Trigonal Hg3Mg6SeS5Te3 from first principles

Hg3Mg6SeS5Te3 was derived from BeZn2Se2Te (P3m1; itself made from ZnSe by substitution) by replacing Zn by Mg, then replacing Be by Hg, then replacing 83.3% of the Se by S in an ordered pattern.

Method
HSE06: hybrid DFT (VASP), gave the structure
r2SCAN: meta-GGA DFT (VASP), relaxed for itself

Computing times, on virtual CPUs of a shared Intel Xeon server
Method | k-points | One run
HSE06 (VASP) | 2×2×2 | 5 min on 6 CPUs
r2SCAN (VASP) | 3×3×2 | 3.3 min on 2 CPUs
r2SCAN+D3(BJ) (VASP) | 3×3×2 | 6.3 min on 1 CPU
B3PW91 (VASP) | 2×2×1 | 2.3 min on 2 CPUs
One run is the wall time to compute the 18-atom cell from scratch, at fixed geometry with those k-points, plus any analysis of its bands, orbitals and charges, which differs between methods. Semilocal runs correct the energies, forces and stresses of HSE06 (VASP) for a coarse k-mesh, and a single run's time leaves them out.

Spin-orbit coupling is left out of the properties listed below, though the crystal holds Hg and Te. The formation energy's elemental references include the S8 molecule. The HSE06 k-mesh is coarse, which can put its gap about 0.05 eV off.

Properties
Property | Method and value
Band gap (eV) | HSE06 gives 1.00, r2SCAN gives 0.66
Formation energy (eV/atom) | HSE06 gives −0.989, r2SCAN gives −1.022
Volume per atom (Å³) | HSE06 gives 27.18, r2SCAN gives 27.17

In HSE06 the gap is direct in this ordered cell; the valence edge is mainly Te p; the conduction edge is mainly S s, Hg s, Te s and Mg s. AK13 in the program VASP disagrees on the band gap, giving 1.69 eV. PBEsol in the program VASP disagrees on the band gap, giving 0.20 eV.

Stability
At 0 K, the machine-learned potential PET-OMat-S finds no imaginary vibration in a supercell of 72 atoms.

Structure
The crystal is trigonal (P31m). Its primitive cell in extended XYZ format, in Å:
18
Lattice="6.3735 -3.6797 0 -6.3735 -3.6797 0 0 0 -10.4291" pbc="T T T"
Hg 0 -4.906 -6.655
Hg -2.124 -1.227 -6.655
Hg 2.124 -1.227 -6.75
Mg 0.001 -0.001 -0.322
Mg -2.126 -3.68 -0.322
Mg 2.124 -3.679 -0.322
Mg 2.124 -6.055 -3.437
Mg -0.068 -2.492 -3.437
Mg 4.317 -2.492 -3.437
S 2.124 -6.124 -0.974
S -0.008 -2.458 -0.974
S 4.257 -2.458 -0.974
S 0 -4.906 -4.099
S -2.124 -1.227 -4.099
Se 2.124 -1.227 -4.105
Te 6.353 -3.668 -7.944
Te -2.104 -3.668 -7.944
Te 2.124 -3.704 -7.944